Relaxed structures: GaAl2As3

In GaAl2As3, every As atom was replaced by N or Sb. Each began in the structure of GaAl2As3, and the atoms and the lattice relaxed within its symmetry.

GaAl2As3 (I-4m2), relaxed in PBEsol (VASP):
{"group": "I-4m2", "cell": {"a": 4.019, "c": 16.989}, "sites": [["Al", "4e", 0, 0, 0.3335], ["As", "2d", 0, 0.5, 0.75], ["As", "4f", 0, 0.5, 0.0833], ["Ga", "2a", 0, 0, 0]]}

GaAl2Sb3 (I-4m2), relaxed in PBEsol (VASP):
{"group": "I-4m2", "cell": {"a": 4.356, "c": 18.406}, "sites": [["Al", "4e", 0, 0, 0.3338], ["Ga", "2a", 0, 0, 0], ["Sb", "2d", 0, 0.5, 0.75], ["Sb", "4f", 0, 0.5, 0.0825]]}
